Crystal record: Pd8AgTe2 (C2/m)

The starting structure is a calculated one from the Alexandria database (agm003529816).

How was it computed?
The geometry is from PBEsol (VASP, 450 eV cutoff) under symmetry constraints. Single-point runs followed with the hybrid HSE06 (VASP). Values from the machine-learned potential PET-MAD-S 1.6 and r2SCAN (VASP) follow a separate relaxation.

Computing times, on virtual CPUs of a shared Intel Xeon server
Method | k-points | One run
PBEsol (VASP) | 9×6×9 | 3.2 min on 4 CPUs
r2SCAN-L (VASP) | 9×6×9 | 2.3 min on 6 CPUs
r2SCAN (VASP) | 9×6×9 | 3.3 min on 8 CPUs
HSE06 (VASP) | 8×6×8 | 2.2 h on 16 CPUs
PET-MAD-S 1.6 | n/a | under 1 s on 1 CPU
One run is the wall time to compute the 11-atom cell from scratch, at fixed geometry with those k-points, plus any analysis of its bands, orbitals and charges, which differs between methods. HSE06 (VASP) takes its exact exchange from every second k-point along each axis.

HSE06 tends to make a metal's bands too wide and its moments too large, so a GGA is often nearer to measurement. The density of states is a broadened average over interpolated bands, and can be 20% or more from the value at the Fermi level itself.

Where are the atoms?
The crystal is monoclinic (C2/m). Its primitive cell in fractional coordinates:
a, b, c = 4.07, 6.33, 7.616 Å; α, β, γ = 108.53°, 105.5°, 90°
Pd 0.0874 0.457 0.1749
Pd 0.9126 0.543 0.8251
Pd 0.1769 0.9263 0.3537
Pd 0.8231 0.0737 0.6463
Pd 0.3563 0.7977 0.7125
Pd 0.6437 0.2023 0.2875
Pd 0.4631 0.2626 0.9262
Pd 0.5369 0.7374 0.0738
Ag 0 0 0
Te 0.2994 0.3371 0.5988
Te 0.7006 0.6629 0.4012

What is known of its stability?
At 0 K, PET-MAD-S 1.6 finds no imaginary vibration in a supercell of 44 atoms.

What does the calculation predict?
Formation energy (eV/atom): PBEsol gives −0.215, PET-MAD-S 1.6 gives −0.203, r2SCAN gives −0.212
Volume per atom (Å³): PBEsol gives 16.23, PET-MAD-S 1.6 gives 16.95, r2SCAN gives 16.95
Bulk modulus (GPa): PET-MAD-S 1.6 gives 101
Density of states within 0.4 eV of E_F (states/eV per atom): PBEsol gives 0.55, HSE06 gives 0.36, r2SCAN gives 0.50

It has no band gap in PBEsol, and the states at the Fermi level are mainly Pd d. It has none in HSE06 either.